Relaxed structures: TiSSe

The amount of Fe in a sheet of TiSSe was varied, by putting it in place of one Ti atom in cells of 36, 21 and 12 atoms. In each cell the atoms and the in-plane lattice relaxed.

Fe substituting for Ti in a sheet of TiSSe, 8.33% Fe, spin-polarized, relaxed in PBEsol (VASP):
36
Lattice="0 11.5389 0 -9.9929 -5.7694 0 0 0 16.4029" pbc="T T F"
S -6.704 -1.942 6.621
S -3.366 -1.943 6.611
S -4.959 0.935 6.621
S -8.323 1.007 6.621
S -6.627 3.826 6.611
S -3.289 3.828 6.621
S 0 3.886 6.611
S -5.034 6.704 6.621
S -1.67 6.777 6.621
S -8.446 -4.877 6.715
S -1.547 0.893 6.715
S 0 9.753 6.715
Ti -8.373 -2.917 8.039
Ti -5.019 -2.898 8.03
Ti -6.662 0 8.034
Ti -3.28 -0.024 8.039
Ti -8.332 2.941 8.039
Ti -4.974 2.872 8.03
Ti -1.62 2.852 8.039
Ti -6.713 5.746 8.039
Ti -3.331 5.769 8.034
Ti 0 5.795 8.03
Ti -1.66 8.71 8.039
Fe 0 0 8.187
Se -8.402 -4.851 9.741
Se -6.677 -1.936 9.737
Se -1.591 0.918 9.741
Se -8.331 0.981 9.737
Se -4.978 0.955 9.737
Se -3.316 3.833 9.737
Se -5.015 6.724 9.737
Se -1.662 6.75 9.737
Se 0 9.702 9.741
Se -3.333 -1.924 9.751
Se -6.66 3.845 9.751
Se 0 3.849 9.751

Fe substituting for Ti in a sheet of TiSSe, 14.3% Fe, spin-polarized, relaxed in PBEsol (VASP):
21
Lattice="-1.6558 8.6037 0 -6.6231 -5.7358 0 0 0 16.4029" pbc="T T F"
S -3.357 -1.96 6.607
S -6.642 -1.849 6.607
S -4.903 0.941 6.607
S -3.312 3.824 6.609
S -1.543 0.888 6.699
S -6.738 3.76 6.699
S -1.654 6.823 6.699
Ti -5.022 -2.894 8.035
Ti -3.262 -0.034 8.035
Ti -6.619 0.06 8.035
Ti -1.635 2.848 8.021
Ti -4.995 2.86 8.021
Ti -3.304 5.764 8.021
Fe 0 0 8.17
Se -6.649 -1.889 9.747
Se -3.318 -1.946 9.747
Se -1.587 0.918 9.728
Se -4.934 0.967 9.747
Se -6.691 3.783 9.728
Se -3.312 3.824 9.733
Se -1.657 6.771 9.728
